Relaxed structures: HfSnSSe3

In HfSnSSe3, one S atom in 4 was replaced by Cl, Br or Te. All runs used one cell of 24 atoms, in which the atoms and the lattice relaxed.

Cl substituting for S in HfSnSSe3 (P3m1), 1 in 4, relaxed in r2SCAN+D3(BJ) (VASP):
{"group": "P3m1", "cell": {"a": 7.528, "c": 12.308}, "sites": [["Cl", "1a", 0, 0, 0.132], ["Hf", "1c", "2/3", "1/3", 0.4973], ["Hf", "3d", 0.1667, 0.3333, 0.4975], ["S", "3d", 0.0039, 0.5019, 0.1248], ["Se", "1a", 0, 0, 0.6233], ["Se", "1b", "1/3", "2/3", 0.3725], ["Se", "1b", "1/3", "2/3", 0.8671], ["Se", "3d", 0.3322, 0.1661, 0.8799], ["Se", "3d", 0.3335, 0.1668, 0.3721], ["Se", "3d", 0.5002, 0.0004, 0.6233], ["Sn", "1c", "2/3", "1/3", 0.0107], ["Sn", "3d", 0.1739, 0.3478, 0.0013]]}

Cl substituting for S in HfSnSSe3 (P3m1), 1 in 4, relaxed in PBE+D3(BJ) (VASP):
{"group": "P3m1", "cell": {"a": 7.509, "c": 12.047}, "sites": [["Cl", "1a", 0, 0, 0.1354], ["Hf", "1c", "2/3", "1/3", 0.4979], ["Hf", "3d", 0.1666, 0.3333, 0.4979], ["S", "3d", 0.0042, 0.5021, 0.129], ["Se", "1a", 0, 0, 0.6283], ["Se", "1b", "1/3", "2/3", 0.3685], ["Se", "1b", "1/3", "2/3", 0.8616], ["Se", "3d", 0.3328, 0.1664, 0.8748], ["Se", "3d", 0.3339, 0.1669, 0.3681], ["Se", "3d", 0.5002, 0.0003, 0.6285], ["Sn", "1c", "2/3", "1/3", 0.011], ["Sn", "3d", 0.1739, 0.3478, 0.0008]]}

Br substituting for S in HfSnSSe3 (P3m1), 1 in 4, relaxed in r2SCAN+D3(BJ) (VASP):
{"group": "P3m1", "cell": {"a": 7.54, "c": 12.415}, "sites": [["Br", "1a", 0, 0, 0.1411], ["Hf", "1c", "2/3", "1/3", 0.4997], ["Hf", "3d", 0.1667, 0.3334, 0.4991], ["S", "3d", 0.0047, 0.5024, 0.1208], ["Se", "1a", 0, 0, 0.6234], ["Se", "1b", "1/3", "2/3", 0.3749], ["Se", "1b", "1/3", "2/3", 0.8653], ["Se", "3d", 0.0001, 0.5, 0.6239], ["Se", "3d", 0.3325, 0.1662, 0.8783], ["Se", "3d", 0.3343, 0.1672, 0.3753], ["Sn", "1c", "2/3", "1/3", 0.0083], ["Sn", "3d", 0.1742, 0.3484, 0.9984]]}

Br substituting for S in HfSnSSe3 (P3m1), 1 in 4, relaxed in PBE+D3(BJ) (VASP):
{"group": "P3m1", "cell": {"a": 7.519, "c": 12.156}, "sites": [["Br", "1a", 0, 0, 0.1443], ["Hf", "1c", "2/3", "1/3", 0.5005], ["Hf", "3d", 0.1667, 0.3334, 0.4995], ["S", "3d", 0.0052, 0.5026, 0.125], ["Se", "1a", 0, 0, 0.6284], ["Se", "1b", "1/3", "2/3", 0.3708], ["Se", "1b", "1/3", "2/3", 0.8597], ["Se", "3d", 0.0002, 0.5001, 0.629], ["Se", "3d", 0.3333, 0.1667, 0.8731], ["Se", "3d", 0.3348, 0.1674, 0.3714], ["Sn", "1c", "2/3", "1/3", 0.0088], ["Sn", "3d", 0.1742, 0.3483, 0.9978]]}

Te substituting for S in HfSnSSe3 (P3m1), 1 in 4, relaxed in r2SCAN+D3(BJ) (VASP):
{"group": "P3m1", "cell": {"a": 7.546, "c": 12.501}, "sites": [["Hf", "1c", "2/3", "1/3", 0.5032], ["Hf", "3d", 0.1668, 0.3337, 0.501], ["S", "3d", 0.0007, 0.5003, 0.1146], ["Se", "1a", 0, 0, 0.6241], ["Se", "1b", "1/3", "2/3", 0.3771], ["Se", "1b", "1/3", "2/3", 0.8722], ["Se", "3d", 0.001, 0.5005, 0.625], ["Se", "3d", 0.3333, "1/6", 0.8732], ["Se", "3d", 0.3353, 0.1676, 0.3785], ["Sn", "1c", "2/3", "1/3", 0.0003], ["Sn", "3d", 0.1686, 0.3372, 0.9999], ["Te", "1a", 0, 0, 0.1464]]}

Te substituting for S in HfSnSSe3 (P3m1), 1 in 4, relaxed in PBE+D3(BJ) (VASP):
{"group": "P3m1", "cell": {"a": 7.524, "c": 12.207}, "sites": [["Hf", "1c", "2/3", "1/3", 0.5029], ["Hf", "3d", 0.1669, 0.3338, 0.5008], ["S", "3d", 0.0012, 0.5006, 0.12], ["Se", "1a", 0, 0, 0.6287], ["Se", "1b", "1/3", "2/3", 0.3719], ["Se", "1b", "1/3", "2/3", 0.8672], ["Se", "3d", 0.0008, 0.5004, 0.6296], ["Se", "3d", 0.3344, 0.1672, 0.8683], ["Se", "3d", 0.3352, 0.1676, 0.3734], ["Sn", "1c", "2/3", "1/3", 0.0019], ["Sn", "3d", 0.1685, 0.3369, 0.9999], ["Te", "1a", 0, 0, 0.1514]]}
